Relaxed structures: IrCu2Al4

In IrCu2Al4, every Ir atom was replaced by Ni, Ru or Rh. Each began in the structure of IrCu2Al4, and the atoms and the lattice relaxed within its symmetry.

IrCu2Al4 (Cmmm), relaxed in LDA (VASP):
{"group": "Cmmm", "cell": {"a": 6.046, "b": 8.026, "c": 4.036}, "sites": [["Al", "4e", 0.25, 0.25, 0], ["Al", "4h", 0.2247, 0.5, 0.5], ["Cu", "4j", 0, 0.2375, 0.5], ["Ir", "2a", 0, 0, 0]]}

IrCu2Al4 (Cmmm), relaxed in BEEF-vdW (VASP):
{"group": "Cmmm", "cell": {"a": 6.149, "b": 8.173, "c": 4.118}, "sites": [["Al", "4e", 0.25, 0.25, 0], ["Al", "4h", 0.225, 0.5, 0.5], ["Cu", "4j", 0, 0.2386, 0.5], ["Ir", "2a", 0, 0, 0]]}

IrCu2Al4 (Cmmm), relaxed in HSEsol (our DFT code):
{"group": "Cmmm", "cell": {"a": 6.063, "b": 8.04, "c": 4.066}, "sites": [["Al", "4e", 0.25, 0.25, 0], ["Al", "4h", 0.2255, 0.5, 0.5], ["Cu", "4j", 0, 0.2356, 0.5], ["Ir", "2a", 0, 0, 0]]}

NiCu2Al4 (Cmmm), relaxed in PBEsol (our DFT code):
{"group": "Cmmm", "cell": {"a": 5.98, "b": 7.952, "c": 4.008}, "sites": [["Al", "4e", 0.25, 0.25, 0], ["Al", "4h", 0.2272, 0.5, 0.5], ["Cu", "4j", 0, 0.2363, 0.5], ["Ni", "2a", 0, 0, 0]]}

NiCu2Al4 (Cmmm), relaxed in LDA (VASP):
{"group": "Cmmm", "cell": {"a": 5.925, "b": 7.89, "c": 3.977}, "sites": [["Al", "4e", 0.25, 0.25, 0], ["Al", "4h", 0.2281, 0.5, 0.5], ["Cu", "4j", 0, 0.2368, 0.5], ["Ni", "2a", 0, 0, 0]]}

NiCu2Al4 (Cmmm), relaxed in BEEF-vdW (VASP):
{"group": "Cmmm", "cell": {"a": 6.054, "b": 8.063, "c": 4.063}, "sites": [["Al", "4e", 0.25, 0.25, 0], ["Al", "4h", 0.2266, 0.5, 0.5], ["Cu", "4j", 0, 0.2373, 0.5], ["Ni", "2a", 0, 0, 0]]}

NiCu2Al4 (Cmmm), relaxed in HSE06 (our DFT code):
{"group": "Cmmm", "cell": {"a": 5.951, "b": 8.007, "c": 4.065}, "sites": [["Al", "4e", 0.25, 0.25, 0], ["Al", "4h", 0.2289, 0.5, 0.5], ["Cu", "4j", 0, 0.2375, 0.5], ["Ni", "2a", 0, 0, 0]]}

NiCu2Al4 (Cmmm), relaxed in HSEsol (our DFT code):
{"group": "Cmmm", "cell": {"a": 5.908, "b": 7.947, "c": 4.032}, "sites": [["Al", "4e", 0.25, 0.25, 0], ["Al", "4h", 0.2291, 0.5, 0.5], ["Cu", "4j", 0, 0.237, 0.5], ["Ni", "2a", 0, 0, 0]]}

RuCu2Al4 (Cmmm), relaxed in PBEsol (our DFT code):
{"group": "Cmmm", "cell": {"a": 6.059, "b": 8.096, "c": 4.057}, "sites": [["Al", "4e", 0.25, 0.25, 0], ["Al", "4h", 0.2255, 0.5, 0.5], ["Cu", "4j", 0, 0.2343, 0.5], ["Ru", "2a", 0, 0, 0]]}

RuCu2Al4 (Cmmm), relaxed in LDA (VASP):
{"group": "Cmmm", "cell": {"a": 6.016, "b": 8.042, "c": 4.03}, "sites": [["Al", "4e", 0.25, 0.25, 0], ["Al", "4h", 0.2256, 0.5, 0.5], ["Cu", "4j", 0, 0.2346, 0.5], ["Ru", "2a", 0, 0, 0]]}

RuCu2Al4 (Cmmm), relaxed in BEEF-vdW (VASP):
{"group": "Cmmm", "cell": {"a": 6.135, "b": 8.195, "c": 4.107}, "sites": [["Al", "4e", 0.25, 0.25, 0], ["Al", "4h", 0.2251, 0.5, 0.5], ["Cu", "4j", 0, 0.2355, 0.5], ["Ru", "2a", 0, 0, 0]]}

RuCu2Al4 (Cmmm), relaxed in HSE06 (our DFT code):
{"group": "Cmmm", "cell": {"a": 6.054, "b": 8.124, "c": 4.092}, "sites": [["Al", "4e", 0.25, 0.25, 0], ["Al", "4h", 0.2263, 0.5, 0.5], ["Cu", "4j", 0, 0.2333, 0.5], ["Ru", "2a", 0, 0, 0]]}

RuCu2Al4 (Cmmm), relaxed in HSEsol (our DFT code):
{"group": "Cmmm", "cell": {"a": 6.015, "b": 8.075, "c": 4.061}, "sites": [["Al", "4e", 0.25, 0.25, 0], ["Al", "4h", 0.2262, 0.5, 0.5], ["Cu", "4j", 0, 0.2329, 0.5], ["Ru", "2a", 0, 0, 0]]}

RhCu2Al4 (Cmmm), relaxed in LDA (VASP):
{"group": "Cmmm", "cell": {"a": 6.041, "b": 8.002, "c": 4.018}, "sites": [["Al", "4e", 0.25, 0.25, 0], ["Al", "4h", 0.2246, 0.5, 0.5], ["Cu", "4j", 0, 0.2367, 0.5], ["Rh", "2a", 0, 0, 0]]}

RhCu2Al4 (Cmmm), relaxed in BEEF-vdW (VASP):
{"group": "Cmmm", "cell": {"a": 6.164, "b": 8.165, "c": 4.099}, "sites": [["Al", "4e", 0.25, 0.25, 0], ["Al", "4h", 0.2239, 0.5, 0.5], ["Cu", "4j", 0, 0.2376, 0.5], ["Rh", "2a", 0, 0, 0]]}

RhCu2Al4 (Cmmm), relaxed in HSE06 (our DFT code):
{"group": "Cmmm", "cell": {"a": 6.085, "b": 8.096, "c": 4.081}, "sites": [["Al", "4e", 0.25, 0.25, 0], ["Al", "4h", 0.2255, 0.5, 0.5], ["Cu", "4j", 0, 0.2357, 0.5], ["Rh", "2a", 0, 0, 0]]}

RhCu2Al4 (Cmmm), relaxed in HSEsol (our DFT code):
{"group": "Cmmm", "cell": {"a": 6.046, "b": 8.042, "c": 4.05}, "sites": [["Al", "4e", 0.25, 0.25, 0], ["Al", "4h", 0.2255, 0.5, 0.5], ["Cu", "4j", 0, 0.2351, 0.5], ["Rh", "2a", 0, 0, 0]]}

NiCu2Al4 (Cmmm), held on the lattice of IrCu2Al4, relaxed in r2SCAN (our DFT code):
{"group": "Cmmm", "cell": {"a": 6.084, "b": 8.087, "c": 4.078}, "sites": [["Al", "4e", 0.25, 0.25, 0], ["Al", "4h", 0.2301, 0.5, 0.5], ["Cu", "4j", 0, 0.2384, 0.5], ["Ni", "2a", 0, 0, 0]]}

NiCu2Al4 (Cmmm), held on the lattice of IrCu2Al4, relaxed in PBEsol (our DFT code):
{"group": "Cmmm", "cell": {"a": 6.086, "b": 8.074, "c": 4.064}, "sites": [["Al", "4e", 0.25, 0.25, 0], ["Al", "4h", 0.2287, 0.5, 0.5], ["Cu", "4j", 0, 0.237, 0.5], ["Ni", "2a", 0, 0, 0]]}

NiCu2Al4 (Cmmm), held on the lattice of IrCu2Al4, relaxed in LDA (VASP):
{"group": "Cmmm", "cell": {"a": 6.046, "b": 8.026, "c": 4.036}, "sites": [["Al", "4e", 0.25, 0.25, 0], ["Al", "4h", 0.2299, 0.5, 0.5], ["Cu", "4j", 0, 0.2378, 0.5], ["Ni", "2a", 0, 0, 0]]}

NiCu2Al4 (Cmmm), held on the lattice of IrCu2Al4, relaxed in BEEF-vdW (VASP):
{"group": "Cmmm", "cell": {"a": 6.149, "b": 8.173, "c": 4.118}, "sites": [["Al", "4e", 0.25, 0.25, 0], ["Al", "4h", 0.2277, 0.5, 0.5], ["Cu", "4j", 0, 0.238, 0.5], ["Ni", "2a", 0, 0, 0]]}

NiCu2Al4 (Cmmm), held on the lattice of IrCu2Al4, relaxed in HSE06 (our DFT code):
{"group": "Cmmm", "cell": {"a": 6.098, "b": 8.09, "c": 4.097}, "sites": [["Al", "4e", 0.25, 0.25, 0], ["Al", "4h", 0.2291, 0.5, 0.5], ["Cu", "4j", 0, 0.2374, 0.5], ["Ni", "2a", 0, 0, 0]]}

NiCu2Al4 (Cmmm), held on the lattice of IrCu2Al4, relaxed in HSEsol (our DFT code):
{"group": "Cmmm", "cell": {"a": 6.062, "b": 8.041, "c": 4.066}, "sites": [["Al", "4e", 0.25, 0.25, 0], ["Al", "4h", 0.2295, 0.5, 0.5], ["Cu", "4j", 0, 0.2369, 0.5], ["Ni", "2a", 0, 0, 0]]}
